Relaxed structures: Mo3WSe8

In Mo3WSe8, every W atom was replaced by Ti, V or Re. Each began in the structure of Mo3WSe8, and the atoms and the lattice relaxed within its symmetry.

TiMo3Se8 (Imm2), relaxed in rev-vdW-DF2 (VASP):
{"group": "Imm2", "cell": {"a": 3.332, "b": 25.717, "c": 5.807}, "sites": [["Mo", "2a", 0, 0, 0.6634], ["Mo", "4d", 0, 0.25, 0.3338], ["Se", "4d", 0, 0.0653, 0.3319], ["Se", "4d", 0, 0.1853, 0.6665], ["Se", "4d", 0, 0.3146, 0.6668], ["Se", "4d", 0, 0.436, 0.3312], ["Ti", "2b", 0, 0.5, 0.6761]]}

ReMo3Se8 (Imm2), relaxed in r2SCAN+rVV10 (VASP):
{"group": "Imm2", "cell": {"a": 3.291, "b": 26.245, "c": 5.745}, "sites": [["Mo", "2a", 0, 0, 0.6908], ["Mo", "4d", 0, 0.2501, 0.3339], ["Re", "2b", 0, 0.5, 0.6416], ["Se", "4d", 0, 0.06, 0.3342], ["Se", "4d", 0, 0.1867, 0.6662], ["Se", "4d", 0, 0.3134, 0.6672], ["Se", "4d", 0, 0.4337, 0.3324]]}

ReMo3Se8 (Imm2), relaxed in rev-vdW-DF2 (VASP):
{"group": "Imm2", "cell": {"a": 3.278, "b": 26.109, "c": 5.723}, "sites": [["Mo", "2a", 0, 0, 0.3085], ["Mo", "4d", 0, 0.2501, 0.6662], ["Re", "2b", 0, 0.5, 0.3591], ["Se", "4d", 0, 0.0613, 0.665], ["Se", "4d", 0, 0.1856, 0.3341], ["Se", "4d", 0, 0.3145, 0.3329], ["Se", "4d", 0, 0.4321, 0.6679]]}
